Na4SbCoO5 (Cmcm)

The starting structure is that of Na4AuCoO5 (Cmcm), with Au replaced by Sb.

Method
VASP relaxed the atoms and the lattice in PBE+U, with PBE PAW potentials (O, Na_pv, Co, Sb), a 520 eV cutoff, Gaussian smearing of 0.05 eV, U = 3.32 eV on Co d and 5×5×2 k-points along the computed cell's own vectors. r2SCAN was run once at that geometry, with no U, from the same starting spins. The spins are collinear and spin–orbit coupling is left out, so no moment has an orbital part. An atom's moment is the part within a sphere round it, so the atoms' moments needn't add up to the cell's. In a test, such moments on V to Ni lay typically 0.2 to 0.4 μB from measured ordered moments. In a test, a search of spin orders like the one below ended with antiparallel spins for three in four known antiferromagnets, and with parallel ones for seven in eight ferromagnets.

Computing times, on virtual CPUs of a shared Intel Xeon server
Method | k-points | Work | Runs | Total CPU time
PBE+U (VASP) | 5×5×2 | 1 cell of 22 atoms, relaxed | 8 | 6 h
r2SCAN (VASP) | 5×5×2 | 1 cell of 22 atoms, fixed geometry | 1 | 55 min
A total includes any relaxation, mostly from another method's geometry, and further runs for band edges, spin states, other properties or references, whose cells and meshes can differ.

A machine-learned potential finds that the relaxed structure, once disturbed, distorts and gains about 95 meV per atom or more. In a metal, r2SCAN tends to overstate moments. The PBE+U formation energy is against the pure elements, each relaxed by the same method but with no U on Co. It includes the fitted corrections of Wang et al. (2021) that the Materials Project uses: −0.687 eV for each O and −1.638 eV for each Co. In a test on known compounds, such values lay typically 0.05 eV per atom from measured enthalpies, and over 0.18 in one case of ten. It doesn't show whether the crystal is stable against other compounds.

Results
Net spin moment of the 22-atom cell: PBE+U gives 6.71 μB, r2SCAN gives 7.72 μB
Formation energy: PBE+U gives −1.542 eV/atom
Volume: PBE+U gives 14.09 Å³ per atom

In PBE+U the state given has parallel spins, and no gap or one of under 0.1 eV. Its spins started with sizes of 4 μB on Co. The crystal was first relaxed from a start with parallel spins, and one other pattern of signs was then tried at that geometry. The first state is the one given. The other had antiparallel spins that cancel, and lay 2 meV per atom of Co above it. So small a difference leaves the true order open. The relaxation kept the symmetry of the atoms and their starting spins. Any distortions of under 0.02 Å were then averaged out. r2SCAN reached another spin state than PBE+U did.

Structure
The crystal is orthorhombic (Cmcm). Its 22-atom cell in JSON:
{"lattice_angstrom": [[5.0404, -2.9208, 0.0], [5.0404, 2.9208, 0.0], [0.0, 0.0, 10.525]], "species": ["O", "O", "O", "O", "O", "O", "O", "O", "O", "O", "Na", "Na", "Na", "Na", "Na", "Na", "Na", "Na", "Co", "Co", "Sb", "Sb"], "fractional": [[0.7, 0.022, 0.6119], [0.978, 0.3, 0.8881], [0.022, 0.7, 0.3881], [0.022, 0.7, 0.1119], [0.6162, 0.3838, 0.25], [0.3838, 0.6162, 0.75], [0.3, 0.978, 0.3881], [0.978, 0.3, 0.6119], [0.3, 0.978, 0.1119], [0.7, 0.022, 0.8881], [0.0208, 0.3568, 0.25], [0.6432, 0.9792, 0.25], [0.6733, 0.6733, 0.0], [0.6733, 0.6733, 0.5], [0.3267, 0.3267, 0.0], [0.9792, 0.6432, 0.75], [0.3267, 0.3267, 0.5], [0.3568, 0.0208, 0.75], [0.2886, 0.7114, 0.25], [0.7114, 0.2886, 0.75], [0.0, 0.0, 0.0], [0.0, 0.0, 0.5]]}

Spin moments in μB, in the same order of atoms:
PBE+U: 0.08 0.08 0.08 0.08 0.13 0.13 0.08 0.08 0.08 0.08 0.00 0.00 0.00 0.00 0.00 0.00 0.00 0.00 2.70 2.70 0.05 0.05
r2SCAN: 0.16 0.16 0.16 0.16 0.23 0.23 0.16 0.16 0.16 0.16 0.00 0.00 0.00 0.00 0.00 0.00 0.00 0.00 2.70 2.70 0.10 0.10